Relaxed structures from a DFT study of Ag on C's site in C (Fd-3m)

They can include metastable forms and reference structures, such as a clean host or a free molecule. Learned potentials proposed many of the starting structures, and made any amorphous part.

A periodic cell (C128), relaxed in r2SCAN:
128
Lattice="7.1195 -7.1195 0 7.1195 0 7.1195 0 -7.1195 7.1195" pbc="T T T"
C 6.675 -5.784 1.335
C 4.896 -4.005 1.335
C 3.116 -2.225 1.335
C 1.336 -0.445 1.335
C 7.564 -8.454 2.225
C 5.784 -6.675 2.225
C 4.004 -4.895 2.225
C 2.224 -3.115 2.225
C 6.675 -7.564 3.115
C 4.896 -5.785 3.115
C 8.455 -5.785 3.115
C 3.116 -4.005 3.115
C 6.675 -4.005 3.115
C 1.336 -2.225 3.115
C 4.896 -2.225 3.115
C 3.116 -0.445 3.115
C 7.564 -10.234 4.005
C 5.784 -8.454 4.005
C 9.343 -8.454 4.005
C 4.004 -6.675 4.005
C 7.564 -6.675 4.005
C 2.224 -4.895 4.005
C 5.784 -4.895 4.005
C 4.004 -3.115 4.005
C 6.675 -9.344 4.895
C 4.896 -7.564 4.895
C 8.455 -7.564 4.895
C 3.116 -5.785 4.895
C 6.675 -5.785 4.895
C 10.235 -5.785 4.895
C 1.336 -4.005 4.895
C 4.896 -4.005 4.895
C 8.455 -4.005 4.895
C 3.116 -2.225 4.895
C 6.675 -2.225 4.895
C 4.895 -0.445 4.895
C 7.564 -12.014 5.785
C 5.784 -10.234 5.785
C 9.343 -10.234 5.785
C 4.004 -8.454 5.785
C 7.564 -8.454 5.785
C 11.123 -8.454 5.785
C 2.224 -6.675 5.785
C 5.784 -6.675 5.785
C 9.343 -6.674 5.785
C 4.004 -4.895 5.785
C 7.564 -4.895 5.785
C 5.784 -3.115 5.785
C 6.675 -11.124 6.674
C 4.896 -9.344 6.674
C 8.455 -9.344 6.675
C 3.116 -7.564 6.674
C 6.675 -7.564 6.674
C 10.235 -7.564 6.675
C 1.336 -5.784 6.674
C 4.896 -5.785 6.675
C 8.455 -5.785 6.675
C 12.015 -5.785 6.675
C 3.116 -4.005 6.674
C 6.675 -4.005 6.675
C 10.235 -4.005 6.675
C 4.895 -2.225 6.675
C 8.455 -2.225 6.675
C 6.675 -0.445 6.675
C 7.564 -13.794 7.564
C 5.784 -12.014 7.564
C 9.343 -12.014 7.564
C 4.004 -10.234 7.564
C 7.564 -10.234 7.564
C 11.123 -10.234 7.564
C 2.224 -8.454 7.564
C 5.784 -8.454 7.564
C 9.344 -8.454 7.564
C 12.903 -8.454 7.564
C 4.004 -6.674 7.564
C 7.564 -6.675 7.564
C 11.123 -6.675 7.564
C 5.784 -4.895 7.564
C 9.343 -4.895 7.564
C 7.564 -3.115 7.564
C 8.455 -11.124 8.454
C 6.675 -9.344 8.454
C 10.235 -9.344 8.454
C 4.895 -7.564 8.454
C 8.455 -7.564 8.454
C 12.015 -7.564 8.454
C 3.116 -5.785 8.454
C 6.675 -5.785 8.454
C 10.235 -5.785 8.454
C 4.895 -4.005 8.454
C 8.455 -4.005 8.454
C 6.675 -2.225 8.454
C 9.343 -13.794 9.344
C 7.564 -12.014 9.344
C 11.123 -12.014 9.344
C 5.784 -10.234 9.344
C 9.343 -10.234 9.344
C 12.903 -10.234 9.344
C 4.004 -8.454 9.344
C 7.563 -8.454 9.344
C 11.123 -8.454 9.344
C 5.784 -6.675 9.344
C 9.343 -6.674 9.344
C 7.564 -4.895 9.344
C 10.235 -11.124 10.234
C 8.455 -9.344 10.234
C 12.015 -9.344 10.234
C 6.675 -7.564 10.234
C 10.235 -7.564 10.234
C 4.896 -5.785 10.234
C 8.455 -5.785 10.234
C 6.675 -4.005 10.234
C 11.123 -13.794 11.124
C 9.343 -12.014 11.124
C 12.903 -12.014 11.124
C 7.564 -10.234 11.124
C 11.123 -10.234 11.124
C 5.784 -8.454 11.124
C 9.343 -8.454 11.124
C 7.564 -6.675 11.124
C 12.015 -11.124 12.014
C 10.235 -9.344 12.014
C 8.455 -7.564 12.014
C 6.675 -5.785 12.014
C 12.903 -13.794 12.904
C 11.123 -12.014 12.904
C 9.343 -10.234 12.904
C 7.564 -8.454 12.904

A periodic cell (AgC127, charge -3), relaxed in r2SCAN:
128
Lattice="7.1195 -7.1195 0 7.1195 0 7.1195 0 -7.1195 7.1195" pbc="T T T"
C 4.868 -3.978 1.319
C 3.142 -2.252 1.319
C 6.467 -5.583 1.536
C 1.543 -0.656 1.545
C 3.996 -4.893 2.225
C 2.225 -3.122 2.225
C 7.599 -8.483 2.251
C 5.754 -6.641 2.251
C 6.679 -7.561 3.109
C 4.868 -5.799 3.14
C 8.454 -5.786 3.113
C 3.111 -4.008 3.109
C 6.689 -3.979 3.139
C 1.323 -2.253 3.14
C 4.898 -2.222 3.109
C 3.142 -0.432 3.139
C 7.575 -10.234 4.002
C 5.79 -8.451 4.002
C 9.344 -8.457 4.009
C 4.003 -6.669 4.001
C 7.564 -6.675 4
C 2.225 -4.893 3.996
C 5.78 -4.893 4.009
C 4.002 -3.115 4.003
C 6.677 -9.346 4.891
C 4.896 -7.565 4.891
C 8.455 -7.564 4.894
C 3.142 -5.798 4.866
C 6.676 -5.784 4.893
C 10.237 -5.785 4.892
C 1.322 -3.978 4.865
C 4.898 -4.008 4.896
C 8.457 -4.004 4.891
C 6.688 -2.251 4.867
C 3.111 -2.222 4.896
C 4.868 -0.431 4.865
C 7.598 -11.987 5.755
C 5.789 -10.235 5.786
C 9.344 -10.228 5.78
C 7.564 -8.454 5.783
C 11.115 -8.457 5.779
C 4.005 -8.45 5.786
C 5.784 -6.674 5.782
C 9.343 -6.675 5.783
C 2.254 -6.639 5.751
C 4.009 -4.893 5.78
C 7.564 -4.895 5.783
C 5.78 -3.122 5.78
C 1.543 -5.574 6.46
C 6.467 -0.647 6.469
C 6.679 -11.128 6.676
C 4.895 -9.346 6.672
C 8.455 -9.343 6.673
C 3.115 -7.564 6.674
C 6.675 -7.565 6.672
C 10.233 -7.565 6.672
C 4.896 -5.785 6.672
C 8.456 -5.784 6.671
C 12.016 -5.787 6.675
C 3.141 -3.978 6.686
C 6.675 -4.006 6.672
C 10.237 -4.005 6.672
C 4.868 -2.252 6.686
C 8.455 -2.225 6.673
C 9.374 -11.983 7.526
C 12.873 -8.484 7.527
Ag 7.587 -13.795 7.562
C 5.753 -11.985 7.597
C 4.003 -10.237 7.567
C 7.564 -10.237 7.563
C 11.123 -10.233 7.557
C 2.255 -8.487 7.599
C 5.784 -8.455 7.563
C 9.342 -8.454 7.562
C 4.002 -6.675 7.562
C 7.564 -6.675 7.562
C 11.125 -6.675 7.562
C 5.784 -4.895 7.561
C 9.343 -4.895 7.562
C 7.564 -3.113 7.561
C 12.016 -7.563 8.45
C 6.679 -2.222 8.448
C 8.455 -11.124 8.451
C 6.675 -9.344 8.453
C 10.237 -9.345 8.451
C 4.896 -7.565 8.452
C 8.455 -7.566 8.453
C 3.115 -5.787 8.45
C 6.674 -5.785 8.453
C 10.233 -5.785 8.452
C 4.896 -4.004 8.453
C 8.455 -4.007 8.452
C 11.124 -12.019 9.337
C 5.78 -10.228 9.345
C 9.34 -10.235 9.337
C 12.909 -10.234 9.338
C 4.01 -8.457 9.344
C 7.564 -8.454 9.342
C 11.125 -8.45 9.338
C 5.784 -6.676 9.342
C 9.343 -6.674 9.342
C 7.564 -4.896 9.341
C 9.373 -13.83 9.374
C 7.527 -11.983 9.374
C 10.236 -11.126 10.231
C 8.457 -9.346 10.233
C 12.018 -9.343 10.23
C 6.675 -7.565 10.231
C 10.237 -7.564 10.233
C 4.895 -5.785 10.233
C 8.455 -5.785 10.231
C 6.677 -4.004 10.233
C 11.122 -13.8 11.123
C 9.34 -12.019 11.121
C 12.909 -12.018 11.123
C 7.565 -10.234 11.122
C 11.125 -10.234 11.122
C 5.78 -8.457 11.115
C 9.34 -8.45 11.122
C 7.564 -6.675 11.124
C 12.018 -11.126 12.014
C 10.235 -9.344 12.013
C 8.454 -7.564 12.011
C 6.679 -5.788 12.015
C 12.874 -13.828 12.873
C 11.125 -12.019 12.906
C 9.34 -10.234 12.907
C 7.527 -8.486 12.87

A periodic cell (AgC127, charge -1, atomic moments summing to 1.5 μB), relaxed in r2SCAN:
128
Lattice="7.1195 -7.1195 0 7.1195 0 7.1195 0 -7.1195 7.1195" pbc="T T T"
C 4.874 -3.984 1.327
C 3.144 -2.256 1.33
C 6.489 -5.609 1.513
C 1.517 -0.678 1.571
C 3.998 -4.893 2.226
C 2.225 -3.126 2.228
C 7.589 -8.508 2.278
C 5.756 -6.659 2.254
C 6.678 -7.57 3.123
C 4.875 -5.792 3.135
C 8.455 -5.791 3.121
C 3.114 -4.007 3.109
C 6.679 -3.983 3.136
C 4.898 -2.225 3.111
C 3.144 -0.442 3.145
C 1.326 -2.262 3.151
C 7.569 -10.235 4.002
C 5.782 -8.454 4.007
C 9.347 -8.46 4.016
C 4.007 -6.671 3.998
C 7.563 -6.677 4.008
C 2.227 -4.889 3.99
C 5.781 -4.893 4.011
C 4.005 -3.115 4.003
C 6.675 -9.345 4.893
C 4.893 -7.564 4.894
C 8.455 -7.567 4.898
C 3.143 -5.789 4.861
C 6.675 -5.786 4.896
C 10.236 -5.787 4.894
C 1.325 -3.969 4.854
C 4.898 -4.005 4.895
C 8.456 -4.006 4.894
C 3.114 -2.223 4.896
C 6.679 -2.247 4.868
C 4.874 -0.437 4.87
C 7.588 -11.962 5.727
C 2.253 -6.639 5.739
C 5.784 -10.231 5.784
C 9.345 -10.224 5.777
C 3.999 -8.452 5.785
C 7.562 -8.454 5.785
C 11.118 -8.456 5.779
C 5.782 -6.674 5.785
C 9.343 -6.676 5.785
C 4.012 -4.891 5.777
C 7.563 -4.896 5.784
C 5.782 -3.121 5.781
C 1.516 -5.553 6.434
C 6.489 -0.621 6.491
C 6.679 -11.118 6.668
C 4.892 -9.344 6.672
C 8.456 -9.34 6.671
C 3.111 -7.56 6.676
C 6.673 -7.564 6.673
C 10.234 -7.565 6.672
C 4.894 -5.785 6.673
C 8.455 -5.785 6.672
C 12.012 -5.787 6.674
C 3.143 -3.975 6.675
C 6.674 -4.008 6.673
C 10.236 -4.006 6.674
C 4.874 -2.246 6.678
C 8.454 -2.23 6.68
C 9.372 -11.974 7.526
C 12.876 -8.483 7.545
Ag 7.648 -13.794 7.562
C 5.756 -11.986 7.579
C 4.007 -10.239 7.566
C 7.562 -10.23 7.56
C 11.127 -10.23 7.558
C 2.253 -8.495 7.599
C 5.782 -8.454 7.562
C 9.342 -8.453 7.562
C 3.999 -6.675 7.562
C 7.562 -6.675 7.562
C 11.122 -6.675 7.562
C 5.782 -4.896 7.562
C 9.342 -4.897 7.562
C 7.563 -3.119 7.564
C 8.453 -11.119 8.445
C 3.111 -5.79 8.448
C 6.674 -9.342 8.451
C 10.236 -9.344 8.45
C 4.895 -7.565 8.452
C 8.455 -7.564 8.451
C 12.012 -7.563 8.45
C 6.673 -5.786 8.451
C 10.234 -5.784 8.452
C 4.893 -4.006 8.452
C 8.456 -4.009 8.453
C 6.68 -2.231 8.456
C 11.118 -12.018 9.339
C 5.782 -10.229 9.343
C 9.34 -10.233 9.338
C 12.904 -10.238 9.34
C 4.012 -8.459 9.347
C 7.563 -8.454 9.34
C 11.122 -8.454 9.341
C 5.782 -6.675 9.34
C 9.343 -6.674 9.339
C 7.562 -4.896 9.34
C 9.373 -13.83 9.386
C 7.547 -11.986 9.372
C 10.231 -11.125 10.23
C 8.455 -9.344 10.231
C 12.015 -9.345 10.231
C 6.674 -7.564 10.228
C 10.236 -7.562 10.23
C 4.893 -5.785 10.23
C 8.455 -5.783 10.226
C 6.675 -4.005 10.232
C 11.126 -13.798 11.126
C 9.342 -12.018 11.124
C 12.902 -12.015 11.117
C 7.563 -10.235 11.122
C 11.121 -10.234 11.122
C 5.78 -8.456 11.113
C 9.342 -8.451 11.119
C 7.563 -6.672 11.116
C 12.015 -11.123 12.012
C 10.23 -9.344 12.014
C 8.454 -7.559 12.003
C 6.678 -5.78 12.001
C 12.875 -13.81 12.87
C 11.123 -12.015 12.903
C 9.34 -10.236 12.906
C 7.547 -8.483 12.872

A periodic cell (AgC127, charge +1), relaxed in r2SCAN:
128
Lattice="7.1195 -7.1195 0 7.1195 0 7.1195 0 -7.1195 7.1195" pbc="T T T"
C 4.886 -3.987 1.342
C 3.144 -2.255 1.351
C 6.53 -5.649 1.489
C 1.484 -0.697 1.617
C 4.007 -4.892 2.229
C 2.229 -3.128 2.239
C 7.575 -8.525 2.311
C 5.774 -6.669 2.254
C 6.678 -7.573 3.145
C 4.885 -5.781 3.136
C 8.458 -5.791 3.141
C 3.124 -4.003 3.114
C 6.671 -3.983 3.14
C 4.902 -2.221 3.118
C 1.333 -2.268 3.169
C 3.15 -0.45 3.161
C 7.565 -10.231 4.009
C 5.777 -8.453 4.02
C 9.35 -8.46 4.03
C 4.013 -6.669 3.999
C 7.563 -6.676 4.024
C 2.231 -4.881 3.986
C 5.787 -4.891 4.017
C 4.011 -3.11 4.009
C 1.333 -3.955 4.848
C 6.675 -9.34 4.902
C 4.89 -7.56 4.904
C 8.459 -7.563 4.91
C 3.148 -5.773 4.857
C 6.676 -5.783 4.907
C 10.239 -5.782 4.904
C 4.902 -4 4.899
C 8.457 -4.003 4.903
C 3.123 -2.217 4.903
C 6.671 -2.238 4.877
C 4.885 -0.441 4.88
C 7.574 -11.936 5.706
C 2.25 -6.633 5.726
C 5.779 -10.224 5.788
C 9.348 -10.213 5.777
C 3.993 -8.447 5.793
C 7.562 -8.449 5.792
C 11.127 -8.449 5.788
C 5.781 -6.671 5.792
C 9.346 -6.67 5.794
C 4.016 -4.886 5.779
C 7.565 -4.893 5.793
C 5.788 -3.116 5.788
C 1.483 -5.524 6.4
C 6.528 -0.573 6.527
C 6.682 -11.104 6.667
C 4.891 -9.337 6.679
C 8.458 -9.333 6.676
C 6.673 -7.56 6.68
C 10.237 -7.56 6.679
C 3.106 -7.548 6.687
C 4.894 -5.78 6.678
C 8.457 -5.782 6.682
C 12.014 -5.784 6.68
C 3.144 -3.968 6.664
C 6.676 -4.006 6.681
C 10.238 -4.003 6.681
C 4.886 -2.235 6.674
C 8.454 -2.233 6.689
C 9.363 -11.963 7.532
Ag 7.759 -13.789 7.569
C 5.778 -11.998 7.57
C 4.012 -10.238 7.569
C 7.563 -10.221 7.563
C 11.131 -10.223 7.567
C 2.243 -8.498 7.604
C 12.897 -8.463 7.566
C 5.781 -8.449 7.568
C 9.345 -8.448 7.568
C 3.999 -6.671 7.568
C 7.563 -6.671 7.567
C 11.126 -6.671 7.568
C 5.782 -4.893 7.569
C 9.346 -4.893 7.568
C 7.562 -3.12 7.573
C 8.453 -11.108 8.447
C 3.106 -5.794 8.45
C 6.675 -9.336 8.456
C 10.238 -9.338 8.455
C 4.895 -7.562 8.459
C 8.457 -7.558 8.456
C 12.015 -7.557 8.457
C 6.674 -5.782 8.456
C 10.238 -5.781 8.456
C 4.891 -4.005 8.456
C 8.458 -4.008 8.46
C 6.682 -2.236 8.47
C 11.112 -12.014 9.344
C 5.787 -10.226 9.349
C 9.344 -10.228 9.344
C 12.898 -10.237 9.348
C 11.126 -8.45 9.346
C 7.565 -8.448 9.343
C 5.782 -6.67 9.344
C 9.347 -6.67 9.343
C 7.562 -4.892 9.344
C 9.371 -13.828 9.412
C 7.567 -11.995 9.372
C 4.015 -8.457 9.356
C 10.23 -11.122 10.237
C 8.457 -9.339 10.233
C 12.014 -9.341 10.239
C 6.676 -7.559 10.229
C 10.239 -7.558 10.233
C 4.891 -5.781 10.232
C 8.458 -5.778 10.226
C 6.675 -4.001 10.234
C 11.133 -13.79 11.138
C 9.345 -12.012 11.135
C 12.897 -12.008 11.116
C 7.574 -10.23 11.128
C 11.12 -10.23 11.128
C 5.787 -8.451 11.12
C 9.345 -8.449 11.119
C 7.562 -6.666 11.112
C 12.013 -11.119 12.016
C 10.23 -9.338 12.019
C 8.458 -7.551 11.995
C 6.678 -5.768 11.991
C 12.892 -13.791 12.881
C 11.126 -12.01 12.909
C 9.344 -10.233 12.911
C 7.568 -8.465 12.885

A periodic cell (AgC127, charge +1, atomic moments summing to 1.5 μB), relaxed in r2SCAN:
128
Lattice="7.1195 -7.1195 0 7.1195 0 7.1195 0 -7.1195 7.1195" pbc="T T T"
C 4.865 -3.979 1.335
C 3.147 -2.255 1.337
C 6.468 -5.618 1.502
C 1.552 -0.669 1.557
C 3.992 -4.893 2.225
C 2.228 -3.127 2.227
C 7.584 -8.498 2.267
C 5.744 -6.664 2.255
C 6.679 -7.565 3.121
C 4.865 -5.784 3.139
C 8.453 -5.794 3.12
C 3.114 -4.006 3.112
C 6.662 -3.985 3.133
C 1.336 -2.257 3.145
C 4.898 -2.225 3.113
C 3.148 -0.449 3.143
C 7.566 -10.235 4.002
C 5.783 -8.455 4.005
C 9.348 -8.459 4.014
C 4.005 -6.676 3.999
C 7.562 -6.677 4.009
C 2.228 -4.891 3.99
C 5.779 -4.896 4.01
C 4.005 -3.115 4.003
C 6.676 -9.345 4.892
C 4.897 -7.564 4.893
C 8.454 -7.566 4.897
C 3.148 -5.782 4.862
C 6.675 -5.785 4.896
C 10.231 -5.785 4.893
C 1.336 -3.974 4.86
C 4.898 -4.005 4.892
C 8.454 -4.006 4.893
C 3.114 -2.224 4.893
C 6.663 -2.244 4.872
C 4.866 -0.446 4.867
C 7.584 -11.972 5.738
C 2.269 -6.657 5.74
C 5.783 -10.233 5.782
C 9.347 -10.223 5.778
C 4.007 -8.456 5.781
C 7.562 -8.455 5.783
C 11.112 -8.456 5.78
C 5.786 -6.676 5.783
C 9.34 -6.675 5.783
C 4.018 -4.89 5.777
C 7.563 -4.896 5.784
C 5.78 -3.122 5.783
C 1.552 -5.564 6.445
C 6.475 -0.609 6.506
C 6.679 -11.117 6.672
C 4.897 -9.345 6.673
C 8.454 -9.341 6.671
C 3.129 -7.562 6.674
C 6.676 -7.565 6.672
C 10.227 -7.564 6.673
C 4.901 -5.783 6.671
C 8.453 -5.785 6.673
C 11.996 -5.785 6.672
C 3.147 -3.976 6.667
C 6.675 -4.008 6.672
C 10.231 -4.005 6.672
C 4.866 -2.25 6.67
C 8.453 -2.232 6.681
C 9.386 -11.975 7.545
Ag 7.611 -13.79 7.567
C 5.744 -11.984 7.572
C 4.004 -10.238 7.56
C 7.562 -10.23 7.56
C 11.124 -10.231 7.564
C 2.268 -8.495 7.58
C 5.786 -8.454 7.561
C 9.34 -8.454 7.562
C 12.866 -8.483 7.553
C 4.014 -6.675 7.562
C 7.562 -6.675 7.562
C 11.113 -6.675 7.562
C 5.786 -4.896 7.563
C 9.34 -4.896 7.562
C 7.562 -3.12 7.564
C 8.453 -11.118 8.443
C 3.129 -5.788 8.45
C 6.675 -9.342 8.452
C 10.231 -9.345 8.452
C 4.901 -7.566 8.453
C 8.453 -7.564 8.451
C 11.996 -7.564 8.453
C 6.676 -5.785 8.452
C 10.227 -5.785 8.452
C 4.897 -4.005 8.451
C 8.455 -4.009 8.454
C 6.68 -2.232 8.453
C 11.126 -12.014 9.343
C 5.779 -10.227 9.342
C 9.341 -10.235 9.341
C 12.903 -10.236 9.342
C 4.019 -8.46 9.348
C 7.563 -8.454 9.341
C 11.116 -8.457 9.344
C 5.786 -6.674 9.341
C 9.34 -6.675 9.341
C 7.562 -4.895 9.341
C 9.388 -13.813 9.384
C 7.555 -12 9.358
C 10.233 -11.126 10.231
C 8.454 -9.344 10.231
C 12.015 -9.345 10.232
C 6.675 -7.565 10.228
C 10.231 -7.564 10.231
C 4.897 -5.785 10.232
C 8.455 -5.783 10.227
C 6.676 -4.005 10.232
C 11.125 -13.793 11.125
C 9.341 -12.015 11.122
C 12.903 -12.014 11.12
C 7.567 -10.234 11.122
C 11.121 -10.234 11.122
C 5.779 -8.454 11.115
C 9.341 -8.454 11.121
C 7.562 -6.673 11.116
C 12.015 -11.125 12.011
C 10.232 -9.344 12.013
C 8.454 -7.556 12.003
C 6.679 -5.785 12.003
C 12.866 -13.804 12.872
C 11.117 -12.012 12.899
C 9.341 -10.235 12.902
C 7.557 -8.468 12.887

A periodic cell (AgC127, charge +3), relaxed in r2SCAN:
128
Lattice="7.1195 -7.1195 0 7.1195 0 7.1195 0 -7.1195 7.1195" pbc="T T T"
C 4.864 -3.973 1.352
C 3.143 -2.253 1.354
C 6.471 -5.57 1.546
C 1.54 -0.641 1.529
C 3.992 -4.891 2.229
C 2.225 -3.124 2.229
C 7.573 -8.483 2.254
C 5.755 -6.668 2.257
C 6.681 -7.56 3.132
C 4.864 -5.769 3.146
C 8.453 -5.788 3.133
C 3.113 -4.004 3.116
C 6.653 -3.973 3.146
C 1.345 -2.253 3.143
C 4.894 -2.224 3.114
C 3.142 -0.462 3.142
C 7.561 -10.234 4.005
C 5.784 -8.456 4.007
C 9.345 -8.458 4.014
C 4.002 -6.682 4.006
C 7.565 -6.674 4.015
C 2.225 -4.891 3.996
C 5.779 -4.892 4.018
C 4.004 -3.114 4.005
C 6.677 -9.342 4.897
C 4.899 -7.564 4.897
C 8.456 -7.564 4.902
C 3.142 -5.768 4.868
C 6.675 -5.784 4.902
C 10.233 -5.785 4.897
C 1.344 -3.977 4.867
C 4.893 -4.005 4.895
C 8.456 -4.007 4.898
C 6.653 -2.255 4.863
C 3.113 -2.225 4.894
C 4.864 -0.46 4.863
C 7.572 -11.985 5.756
C 5.783 -10.231 5.782
C 9.344 -10.225 5.781
C 4.009 -8.456 5.783
C 7.563 -8.452 5.786
C 11.112 -8.458 5.781
C 2.253 -6.674 5.759
C 5.787 -6.675 5.786
C 9.342 -6.674 5.787
C 4.015 -4.893 5.782
C 7.565 -4.896 5.787
C 5.78 -3.128 5.782
C 1.535 -5.592 6.483
C 6.473 -0.656 6.461
C 6.681 -11.107 6.676
C 4.899 -9.342 6.675
C 8.455 -9.337 6.674
C 3.134 -7.561 6.678
C 6.677 -7.563 6.676
C 10.229 -7.564 6.674
C 4.903 -5.784 6.675
C 8.454 -5.786 6.676
C 12 -5.79 6.679
C 3.143 -3.977 6.656
C 6.675 -4.011 6.674
C 10.233 -4.007 6.675
C 4.865 -2.256 6.658
C 8.453 -2.243 6.678
Ag 7.538 -13.796 7.569
C 5.756 -11.981 7.567
C 9.373 -11.988 7.566
C 4.002 -10.232 7.556
C 7.564 -10.224 7.564
C 11.122 -10.235 7.574
C 2.253 -8.479 7.563
C 5.786 -8.452 7.564
C 9.343 -8.453 7.565
C 12.876 -8.485 7.561
C 4.016 -6.674 7.564
C 7.564 -6.675 7.565
C 11.115 -6.674 7.564
C 5.787 -4.896 7.565
C 9.342 -4.896 7.564
C 7.565 -3.125 7.564
C 8.453 -11.106 8.45
C 6.675 -9.337 8.454
C 10.233 -9.341 8.454
C 4.902 -7.564 8.454
C 8.454 -7.563 8.453
C 12 -7.559 8.45
C 3.134 -5.788 8.451
C 6.677 -5.785 8.453
C 10.229 -5.784 8.455
C 4.899 -4.007 8.454
C 8.456 -4.012 8.455
C 6.681 -2.242 8.451
C 11.128 -12.012 9.346
C 5.78 -10.221 9.347
C 9.347 -10.23 9.346
C 12.903 -10.236 9.347
C 4.015 -8.456 9.347
C 7.565 -8.453 9.342
C 11.122 -8.456 9.346
C 5.786 -6.673 9.342
C 9.342 -6.675 9.343
C 7.563 -4.896 9.342
C 9.373 -13.794 9.37
C 7.568 -11.982 9.375
C 10.235 -11.124 10.234
C 8.457 -9.341 10.231
C 12.016 -9.344 10.235
C 6.675 -7.564 10.227
C 10.233 -7.564 10.232
C 4.898 -5.785 10.232
C 8.455 -5.784 10.227
C 6.677 -4.007 10.232
C 11.122 -13.786 11.122
C 9.347 -12.012 11.128
C 12.902 -12.011 11.121
C 7.577 -10.234 11.124
C 11.124 -10.235 11.124
C 5.78 -8.457 11.111
C 9.346 -8.456 11.12
C 7.564 -6.674 11.113
C 12.015 -11.125 12.015
C 10.236 -9.344 12.014
C 8.453 -7.56 11.996
C 6.68 -5.787 11.997
C 12.874 -13.798 12.87
C 11.121 -12.014 12.903
C 9.347 -10.238 12.902
C 7.568 -8.485 12.873

A periodic cell (AgC127, charge -2, atomic moments summing to 0.8 μB), relaxed in r2SCAN:
128
Lattice="7.1195 -7.1195 0 7.1195 0 7.1195 0 -7.1195 7.1195" pbc="T T T"
C 4.867 -3.98 1.322
C 3.146 -2.254 1.324
C 6.462 -5.615 1.509
C 1.549 -0.661 1.555
C 3.995 -4.893 2.225
C 2.227 -3.123 2.226
C 7.6 -8.488 2.259
C 5.744 -6.653 2.253
C 6.679 -7.564 3.113
C 4.867 -5.798 3.138
C 8.456 -5.793 3.112
C 3.112 -4.008 3.11
C 6.679 -3.986 3.132
C 1.325 -2.254 3.143
C 4.899 -2.224 3.111
C 3.147 -0.435 3.142
C 7.575 -10.235 4.002
C 5.788 -8.453 4.002
C 9.347 -8.458 4.011
C 4.006 -6.67 3.999
C 7.564 -6.676 4.002
C 2.227 -4.892 3.994
C 5.779 -4.895 4.008
C 4.003 -3.115 4.003
C 6.677 -9.347 4.891
C 4.897 -7.566 4.89
C 8.455 -7.566 4.895
C 3.147 -5.795 4.863
C 6.675 -5.785 4.893
C 10.234 -5.785 4.891
C 1.325 -3.976 4.862
C 4.899 -4.006 4.894
C 8.455 -4.004 4.892
C 3.112 -2.223 4.895
C 6.679 -2.244 4.873
C 4.867 -0.432 4.867
C 7.599 -11.981 5.746
C 2.264 -6.638 5.745
C 5.788 -10.236 5.784
C 9.346 -10.227 5.779
C 4.006 -8.452 5.785
C 7.563 -8.455 5.783
C 11.115 -8.457 5.779
C 5.784 -6.675 5.782
C 9.341 -6.675 5.783
C 4.014 -4.892 5.779
C 7.563 -4.894 5.783
C 5.78 -3.12 5.782
C 1.548 -5.57 6.449
C 6.462 -0.615 6.495
C 6.68 -11.127 6.673
C 4.897 -9.347 6.671
C 8.455 -9.343 6.671
C 3.121 -7.564 6.673
C 6.675 -7.566 6.672
C 10.23 -7.566 6.672
C 4.899 -5.785 6.673
C 8.454 -5.784 6.671
C 12.005 -5.785 6.672
C 3.146 -3.977 6.681
C 6.675 -4.004 6.673
C 10.233 -4.003 6.673
C 4.868 -2.249 6.683
C 8.455 -2.221 6.681
C 9.383 -11.981 7.525
C 12.864 -8.482 7.54
Ag 7.607 -13.794 7.563
C 5.744 -11.987 7.585
C 4.005 -10.238 7.566
C 7.564 -10.237 7.561
C 11.125 -10.231 7.559
C 2.264 -8.489 7.6
C 5.784 -8.456 7.562
C 9.34 -8.455 7.562
C 4.005 -6.675 7.562
C 7.562 -6.675 7.562
C 11.117 -6.675 7.562
C 5.785 -4.894 7.562
C 9.341 -4.894 7.562
C 7.564 -3.112 7.564
C 8.454 -11.128 8.444
C 6.675 -9.345 8.451
C 10.234 -9.347 8.451
C 4.899 -7.565 8.452
C 8.454 -7.566 8.453
C 12.004 -7.564 8.452
C 3.121 -5.786 8.451
C 6.675 -5.784 8.453
C 10.23 -5.784 8.453
C 4.897 -4.003 8.454
C 8.455 -4.006 8.453
C 6.68 -2.222 8.451
C 11.126 -12.017 9.339
C 5.78 -10.23 9.342
C 9.338 -10.238 9.338
C 12.908 -10.233 9.34
C 4.015 -8.458 9.346
C 7.563 -8.455 9.342
C 11.118 -8.453 9.341
C 5.784 -6.675 9.342
C 9.341 -6.675 9.342
C 7.563 -4.894 9.342
C 9.384 -13.832 9.379
C 7.538 -11.998 9.362
C 10.233 -11.126 10.23
C 8.455 -9.346 10.232
C 12.015 -9.343 10.231
C 6.675 -7.564 10.231
C 10.234 -7.564 10.233
C 4.897 -5.784 10.234
C 8.455 -5.784 10.23
C 6.677 -4.003 10.233
C 11.125 -13.799 11.125
C 9.339 -12.018 11.12
C 12.908 -12.016 11.122
C 7.561 -10.235 11.122
C 11.122 -10.234 11.122
C 5.779 -8.454 11.116
C 9.339 -8.451 11.123
C 7.564 -6.673 11.123
C 12.015 -11.126 12.013
C 10.233 -9.343 12.014
C 8.456 -7.557 12.012
C 6.679 -5.785 12.012
C 12.864 -13.816 12.871
C 11.118 -12.016 12.903
C 9.338 -10.231 12.906
C 7.538 -8.471 12.882
